Relaxed structures: NiSbO2

In NiSbO2, the spins of the Ni atoms were started parallel, alternating in sign from one plane of Ni to the next, or absent. Indices refer to the conventional cell of the ordered crystal (C2221). The atoms, the lattice and the sizes of the moments relaxed in each state.

NiSbO2 (C2221), spins ferromagnetic, relaxed in r2SCAN (VASP):
{"group": "C222_1", "cell": {"a": 5.152, "b": 8.571, "c": 4.918}, "sites": [["Ni", "4b", 0, 0.0188, 0.75], ["O", "8c", 0.1537, 0.1646, 0.4695], ["Sb", "4b", 0, 0.3422, 0.25]]}

NiSbO2 (C2221), spins ferromagnetic, relaxed in PBEsol (VASP):
{"group": "C222_1", "cell": {"a": 5.139, "b": 8.443, "c": 4.89}, "sites": [["Ni", "4b", 0, 0.0189, 0.75], ["O", "8c", 0.1528, 0.1617, 0.4674], ["Sb", "4b", 0, 0.3491, 0.25]]}

NiSbO2 (C2221), spins alternating (001) planes, relaxed in r2SCAN (VASP):
{"group": "C222_1", "cell": {"a": 5.111, "b": 8.564, "c": 4.955}, "sites": [["Ni", "4b", 0, 0.48, 0.75], ["O", "8c", 0.1537, 0.3352, 0.0314], ["Sb", "4b", 0, 0.1578, 0.25]]}

NiSbO2 (C2221), spins alternating (001) planes, relaxed in PBEsol (VASP):
{"group": "C222_1", "cell": {"a": 5.105, "b": 8.451, "c": 4.919}, "sites": [["Ni", "4b", 0, 0.0194, 0.25], ["O", "8c", 0.1531, 0.1618, 0.967], ["Sb", "4b", 0, 0.3482, 0.75]]}

NiSbO2 (C2221), spins alternating (100) planes, relaxed in r2SCAN (VASP):
{"group": "C222_1", "cell": {"a": 5.155, "b": 8.567, "c": 4.912}, "sites": [["Ni", "4b", 0, 0.0188, 0.75], ["O", "8c", 0.1545, 0.1647, 0.4697], ["Sb", "4b", 0, 0.3423, 0.25]]}

NiSbO2 (C2221), spins alternating (100) planes, relaxed in PBEsol (VASP):
{"group": "C222_1", "cell": {"a": 5.151, "b": 8.421, "c": 4.88}, "sites": [["Ni", "4b", 0, 0.0187, 0.75], ["O", "8c", 0.1528, 0.1618, 0.4683], ["Sb", "4b", 0, 0.35, 0.25]]}

NiSbO2 (C2221), no spin, relaxed in r2SCAN (VASP):
{"group": "C222_1", "cell": {"a": 5.168, "b": 8.362, "c": 4.911}, "sites": [["Ni", "4b", 0, 0.0196, 0.75], ["O", "8c", 0.1468, 0.162, 0.4703], ["Sb", "4b", 0, 0.3506, 0.25]]}

NiSbO2 (C2221), no spin, relaxed in PBEsol (VASP):
{"group": "C222_1", "cell": {"a": 5.165, "b": 8.286, "c": 4.889}, "sites": [["Ni", "4b", 0, 0.0187, 0.75], ["O", "8c", 0.1467, 0.1601, 0.4698], ["Sb", "4b", 0, 0.356, 0.25]]}
